Crystal record: Sn3Ge4Se2Te5 (Cm)

The starting structure is that of GeTe (R3m), with 2/7 of the Te replaced by Se and 3/7 of the Ge replaced by Sn in one ordered arrangement.

How was it computed?
Structure relaxed by HSE06 in our DFT code. Relaxed separately: the machine-learned potential PET-OMat-S.

Computing times, on virtual CPUs of a shared AMD EPYC server
Method | k-points | One run
HSE06 (our DFT code) | 8×8×1 | 96 s on 8 CPUs
HSE06 (VASP) | 3×3×1 | not given
r2SCAN (our DFT code) | 8×8×1 | 1.7 min on 2 CPUs
mBEEF (VASP) | 8×8×1 | not given
r2SCAN+rVV10 (our DFT code) | 8×8×1 | 45 s on 2 CPUs
PBE0-1/3 (VASP) | 3×3×1 | not given
PET-OMat-S | n/a | under 1 s on 1 CPU
One run is the wall time to compute the 14-atom cell from scratch, at fixed geometry with those k-points, plus any analysis of its bands, orbitals and charges, which differs between methods. Semilocal runs correct the energies, forces and stresses of HSE06 (VASP) and PBE0-1/3 (VASP) for a coarse k-mesh, and a single run's time leaves them out.

Where are the atoms?
Monoclinic, Cm (No. 8), with a = 7.784 Å, b = 4.233 Å, c = 24.485 Å, β = 98.1°
Ge 2a (0.976, 0, 0.9916), 2a (0.851, 0, 0.5874), 2a (0.557, 0, 0.7275), 2a (0.256, 0, 0.8512)
Se 2a (0.391, 0, 0.0508), 2a (0.968, 0, 0.7852)
Sn 2a (0.712, 0, 0.1228), 2a (0.439, 0, 0.2811), 2a (0.154, 0, 0.4388)
Te 2a (0.105, 0, 0.1995), 2a (0.824, 0, 0.3567), 2a (0.539, 0, 0.5141), 2a (0.251, 0, 0.6535), 2a (0.667, 0, 0.9189)

What does the calculation predict?
Property | Method and value
Formation energy (eV/atom) | HSE06 gives −0.167, PET-OMat-S gives −0.208

What is known of its stability?
The polar vibrations of monochalcogenides of Ge, Sn or Pb are sensitive to the pseudopotential, the basis and, with a narrow gap or none, the k-mesh. Under one functional, two programs can differ on them by tens of cm⁻¹, and even on whether the cell is stable, so a difference between methods needn't come from the functional. At 0 K, PBEsol in our DFT code finds it unstable against strain.